Relaxed structures: Ag3Cu2

One point defect at a time was put into Ag3Cu2: Cu vacancy; Ag vacancy (next to 9 Ag and 3 Cu). The perfect cell has 35 atoms. Its lattice was held, and the atoms relaxed.

Ag3Cu2 (R-3m), relaxed in r2SCAN+rVV10:
{"group": "R-3m", "cell": {"a": 2.793, "c": 32.975}, "sites": [["Ag", "3a", 0, 0, 0], ["Ag", "6c", 0, 0, 0.4066], ["Cu", "6c", 0, 0, 0.1949]]}

A neutral Cu vacancy in Ag3Cu2 (R-3m), 35-atom cell, relaxed in r2SCAN:
{"group": "R3", "cell": {"a": 7.436, "c": 33.154}, "sites": [["Ag", "3a", 0, 0, 0.4055], ["Ag", "3a", 0, 0, 0.5936], ["Ag", "3a", 0, 0, 0.9993], ["Ag", "9b", 0.0474, 0.2374, 0.6678], ["Ag", "9b", 0.0474, 0.2381, 0.0728], ["Ag", "9b", 0.0475, 0.2397, 0.2591], ["Ag", "9b", 0.1418, 0.7132, 0.9995], ["Ag", "9b", 0.1433, 0.7139, 0.5931], ["Ag", "9b", 0.1448, 0.7148, 0.4101], ["Cu", "3a", 0, 0, 0.1959], ["Cu", "9b", 0.0268, 0.2225, 0.472], ["Cu", "9b", 0.045, 0.2255, 0.8591], ["Cu", "9b", 0.1296, 0.6992, 0.1947], ["Cu", "9b", 0.1501, 0.7088, 0.8054]]}

A neutral Cu vacancy in Ag3Cu2 (R-3m), 35-atom cell, relaxed in PBEsol:
{"group": "R3", "cell": {"a": 7.36, "c": 32.901}, "sites": [["Ag", "3a", 0, 0, 0.4052], ["Ag", "3a", 0, 0, 0.5943], ["Ag", "3a", 0, 0, 0.9993], ["Ag", "9b", 0.0471, 0.2392, 0.2598], ["Ag", "9b", 0.0475, 0.2377, 0.6677], ["Ag", "9b", 0.0475, 0.2381, 0.0726], ["Ag", "9b", 0.1418, 0.7133, 0.9996], ["Ag", "9b", 0.1431, 0.7141, 0.5933], ["Ag", "9b", 0.1446, 0.7143, 0.409], ["Cu", "3a", 0, 0, 0.196], ["Cu", "9b", 0.0331, 0.2257, 0.4715], ["Cu", "9b", 0.0453, 0.2281, 0.8597], ["Cu", "9b", 0.1354, 0.7049, 0.1952], ["Cu", "9b", 0.1471, 0.7079, 0.805]]}

A neutral Cu vacancy in Ag3Cu2 (R-3m), 35-atom cell, relaxed in r2SCAN+rVV10:
{"group": "R3", "cell": {"a": 7.39, "c": 32.975}, "sites": [["Ag", "3a", 0, 0, 0.0007], ["Ag", "3a", 0, 0, 0.406], ["Ag", "3a", 0, 0, 0.5946], ["Ag", "9b", 0.0465, 0.8083, 0.6671], ["Ag", "9b", 0.0473, 0.8099, 0.0735], ["Ag", "9b", 0.0479, 0.8116, 0.2568], ["Ag", "9b", 0.141, 0.4272, 0.4073], ["Ag", "9b", 0.1428, 0.4286, 0.594], ["Ag", "9b", 0.1432, 0.4291, 0.9989], ["Cu", "3a", 0, 0, 0.8041], ["Cu", "9b", 0.0353, 0.7992, 0.4718], ["Cu", "9b", 0.0418, 0.8154, 0.8614], ["Cu", "9b", 0.1389, 0.4426, 0.1948], ["Cu", "9b", 0.1524, 0.4408, 0.8075]]}

A neutral Ag vacancy (next to 9 Ag and 3 Cu) in Ag3Cu2 (R-3m), 35-atom cell, relaxed in r2SCAN:
{"group": "R3", "cell": {"a": 7.436, "c": 33.154}, "sites": [["Ag", "3a", 0, 0, 0.5708], ["Ag", "3a", 0, 0, 0.9786], ["Ag", "9b", 0.0467, 0.2376, 0.6451], ["Ag", "9b", 0.0471, 0.2361, 0.237], ["Ag", "9b", 0.052, 0.2446, 0.8312], ["Ag", "9b", 0.1403, 0.7186, 0.1645], ["Ag", "9b", 0.1426, 0.7142, 0.9777], ["Ag", "9b", 0.1434, 0.7153, 0.5709], ["Cu", "3a", 0, 0, 0.3765], ["Cu", "3a", 0, 0, 0.7667], ["Cu", "9b", 0.0489, 0.2386, 0.4333], ["Cu", "9b", 0.0492, 0.2409, 0.0435], ["Cu", "9b", 0.1381, 0.7103, 0.3772], ["Cu", "9b", 0.1519, 0.7125, 0.7671]]}

A neutral Ag vacancy (next to 9 Ag and 3 Cu) in Ag3Cu2 (R-3m), 35-atom cell, relaxed in PBEsol:
{"group": "R3", "cell": {"a": 7.36, "c": 32.901}, "sites": [["Ag", "3a", 0, 0, 0.1423], ["Ag", "3a", 0, 0, 0.5496], ["Ag", "9b", 0.0467, 0.2376, 0.216], ["Ag", "9b", 0.0471, 0.2361, 0.8085], ["Ag", "9b", 0.0517, 0.2443, 0.4031], ["Ag", "9b", 0.1405, 0.7184, 0.7364], ["Ag", "9b", 0.1426, 0.7142, 0.5486], ["Ag", "9b", 0.1435, 0.7154, 0.1424], ["Cu", "3a", 0, 0, 0.3385], ["Cu", "3a", 0, 0, 0.9475], ["Cu", "9b", 0.0489, 0.2406, 0.6146], ["Cu", "9b", 0.0492, 0.2385, 0.0051], ["Cu", "9b", 0.1389, 0.7107, 0.9482], ["Cu", "9b", 0.1509, 0.7126, 0.3389]]}

A neutral Ag vacancy (next to 9 Ag and 3 Cu) in Ag3Cu2 (R-3m), 35-atom cell, relaxed in r2SCAN+rVV10:
{"group": "R3", "cell": {"a": 7.39, "c": 32.975}, "sites": [["Ag", "3a", 0, 0, 0.3073], ["Ag", "3a", 0, 0, 0.7149], ["Ag", "9b", 0.0475, 0.8092, 0.9749], ["Ag", "9b", 0.0489, 0.8103, 0.3814], ["Ag", "9b", 0.0522, 0.8071, 0.7877], ["Ag", "9b", 0.1408, 0.4219, 0.121], ["Ag", "9b", 0.1423, 0.4291, 0.3075], ["Ag", "9b", 0.1445, 0.4308, 0.7155], ["Cu", "3a", 0, 0, 0.5189], ["Cu", "3a", 0, 0, 0.9094], ["Cu", "9b", 0.0432, 0.8046, 0.5753], ["Cu", "9b", 0.0458, 0.8188, 0.185], ["Cu", "9b", 0.1415, 0.4256, 0.9089], ["Cu", "9b", 0.1443, 0.4281, 0.519]]}
